Crystal record: AuPdIn2 (Pm)

This crystal was modelled from AuAgIn2 (Pm) by replacing Ag by Pd.

We optimised the atoms and lattice with plane-wave r2SCAN, keeping the symmetry. For comparison we relaxed it with the hybrid HSE06.

Computing times, on virtual CPUs of a shared AMD EPYC server
Method | k-points | One run
r2SCAN | 10×8×7 | 76 s on 1 CPU
r2SCAN+SOC | 10×8×7 | 84 s on 2 CPUs
HSE06 | 8×7×6 | 1.7 min on 2 CPUs
HSEsol | 8×7×6 | 1.7 min on 2 CPUs
One run is the wall time to compute the 4-atom cell from scratch, at fixed geometry with those k-points, plus any analysis of its bands, orbitals and charges, which differs between methods.

The plasma energy is the unscreened one, from the bands' slopes on the Fermi surface, which was sampled on a fine grid of its own, and not on the k-mesh. It is not the plasmon's energy, which is shifted by transitions between bands. Among metals that have been measured, Drude fits to optical data mostly come within 10% of such values for simple and noble metals. They are up to about 40% lower for transition metals and their compounds, and lower still for strongly correlated ones. The mean over directions is a root mean square. Spin-orbit coupling can matter with Au: in tests on metals with 5d elements, it lowered the plasma energy by 5% typically and 17% at most. The product ρλ of resistivity and mean free path follows from the Fermi surface alone, which was sampled on a fine grid of its own, and not on the k-mesh. It assumes one mean free path λ for all electrons, and gives neither ρ nor λ by itself. The smaller it is, the less resistivity a thin film's or wire's surfaces add. As a guide to real films it is rough: among metals that have been measured, fits to resistivity against thickness match it for some, and are larger for most, at times tenfold. The mean over directions is a harmonic one. Spin-orbit coupling can matter with Au: in tests on W and Pt, it raised ρλ by 10 to 25%. HSE06 tends to make a metal's bands too wide and its moments too large, so a GGA is often nearer to measurement.

Property | Method and value
Formation energy (eV/atom) | r2SCAN gives −0.369, HSE06 gives −0.420
Volume per atom (Å³) | r2SCAN gives 19.65, HSE06 gives 19.47
Drude plasma energy (mean over directions), in eV | r2SCAN gives 7.22
Resistivity times mean free path, ρλ (mean over directions), in 10⁻¹⁶ Ω m² | r2SCAN gives 10.1

It has no band gap in r2SCAN. It has none in HSE06 or HSEsol either.

The machine-learned potential SevenNet-0 relaxes the crystal into a higher symmetry, or very nearly so.

The crystal is monoclinic (Pm). Its primitive cell in extended XYZ format, in Å:
4
Lattice="3.4209 0 -0.0269 0 4.3341 0 -1.5423 0 5.3141" pbc="T T T"
Pd 1.882 0 5.268
In 1.795 0 2.507
In 0.188 2.167 4.631
Au 0.09 2.167 1.795